Crystal record: Hf3Ti2Sb3 (P63/mcm)

The starting structure is a calculated one from the Alexandria database (agm005576596).

We optimised the atoms and lattice with plane-wave r2SCAN in our DFT code, keeping the symmetry. For comparison we relaxed it with the machine-learned potential PET-OMat-S, the hybrid HSEsol (our DFT code) and the hybrid HSE06 (our DFT code).

Computing times, on virtual CPUs of a shared AMD EPYC server
Method | k-points | One run
r2SCAN (our DFT code) | 5×5×6 | 2 min on 1 CPU
r2SCAN (VASP) | 5×5×6 | not given
rMS-RPBEl (VASP) | 5×5×6 | not given
r2SCAN (our DFT code, second run) | 5×5×6 | 65 s on 1 CPU
HSEsol (our DFT code) | 5×5×6 | 44 s on 16 CPUs
HSE06 (our DFT code) | 5×5×6 | 62 s on 16 CPUs
PET-OMat-S | n/a | under 1 s on 1 CPU
One run is the wall time to compute the 16-atom cell from scratch, at fixed geometry with those k-points, plus any analysis of its bands, orbitals and charges, which differs between methods.

HSEsol tends to make a metal's bands too wide and its moments too large, so a GGA is often nearer to measurement. HSE06 tends to make a metal's bands too wide and its moments too large, so a GGA is often nearer to measurement. HSEsol is HSE06's screened hybrid on PBEsol in place of PBE. The density of states is a broadened average over interpolated bands, and can be 20% or more from the value at the Fermi level itself. The k-mesh alone can make changes of about 3% in the density of states, so its trend here is hardly resolved.

data_Hf3Ti2Sb3
_symmetry_space_group_name_H-M 'P63/mcm'
_symmetry_Int_Tables_number 193
_cell_length_a 8.219
_cell_length_b 8.219
_cell_length_c 5.515
_cell_angle_alpha 90
_cell_angle_beta 90
_cell_angle_gamma 120
loop_
_atom_site_label
_atom_site_fract_x
_atom_site_fract_y
_atom_site_fract_z
Ti1 0.3333 0.6667 0
Sb1 0 0.6013 0.25
Hf1 0 0.2372 0.25

At 0 K, PBEsol in our DFT code finds it unstable, with imaginary vibration at the zone centre (down to 46i cm⁻¹).

Formation energy (eV/atom): r2SCAN gives −0.572, PET-OMat-S gives −0.518, HSE06 gives −0.615
Density of states within 0.4 eV of E_F (states/eV per atom): r2SCAN gives 0.78, HSEsol gives 0.62, HSE06 gives 0.63